Relaxed structures: SrPtGe3

In SrPtGe3, every Ge atom was replaced by Si or Sn. Each began in the structure of SrPtGe3, and the atoms and the lattice relaxed within its symmetry.

SrPtGe3 (I4mm), relaxed in LAK (VASP):
{"group": "I4mm", "cell": {"a": 4.548, "c": 10.256}, "sites": [["Ge", "2a", 0, 0, 0.5969], ["Ge", "4b", 0, 0.5, 0.2443], ["Pt", "2a", 0, 0, 0.3538], ["Sr", "2a", 0, 0, 0.0006]]}

SrPtSi3 (I4mm), relaxed in LAK (VASP):
{"group": "I4mm", "cell": {"a": 4.319, "c": 9.954}, "sites": [["Pt", "2a", 0, 0, 0.3546], ["Si", "2a", 0, 0, 0.6038], ["Si", "4b", 0, 0.5, 0.241], ["Sr", "2a", 0, 0, 0.9995]]}

SrPtSn3 (I4mm), relaxed in PBEsol (VASP):
{"group": "I4mm", "cell": {"a": 4.812, "c": 11.121}, "sites": [["Pt", "2a", 0, 0, 0.3529], ["Sn", "2a", 0, 0, 0.5853], ["Sn", "4b", 0, 0.5, 0.25], ["Sr", "2a", 0, 0, 0.0019]]}

SrPtSn3 (I4mm), relaxed in LAK (VASP):
{"group": "I4mm", "cell": {"a": 4.901, "c": 11.444}, "sites": [["Pt", "2a", 0, 0, 0.3531], ["Sn", "2a", 0, 0, 0.583], ["Sn", "4b", 0, 0.5, 0.2501], ["Sr", "2a", 0, 0, 0.0038]]}

SrPtSn3 (I4mm), held on the lattice of SrPtGe3, relaxed in r2SCAN (VASP):
{"group": "I4mm", "cell": {"a": 4.514, "c": 10.111}, "sites": [["Pt", "2a", 0, 0, 0.3546], ["Sn", "2a", 0, 0, 0.5918], ["Sn", "4b", 0, 0.5, 0.2472], ["Sr", "2a", 0, 0, 0.9991]]}

SrPtSn3 (I4mm), held on the lattice of SrPtGe3, relaxed in PBEsol (VASP):
{"group": "I4mm", "cell": {"a": 4.485, "c": 10.067}, "sites": [["Pt", "2a", 0, 0, 0.3548], ["Sn", "2a", 0, 0, 0.5918], ["Sn", "4b", 0, 0.5, 0.247], ["Sr", "2a", 0, 0, 0.9994]]}

SrPtSn3 (I4mm), held on the lattice of SrPtGe3, relaxed in LAK (VASP):
{"group": "I4mm", "cell": {"a": 4.547, "c": 10.26}, "sites": [["Pt", "2a", 0, 0, 0.3548], ["Sn", "2a", 0, 0, 0.5903], ["Sn", "4b", 0, 0.5, 0.2477], ["Sr", "2a", 0, 0, 0.9994]]}
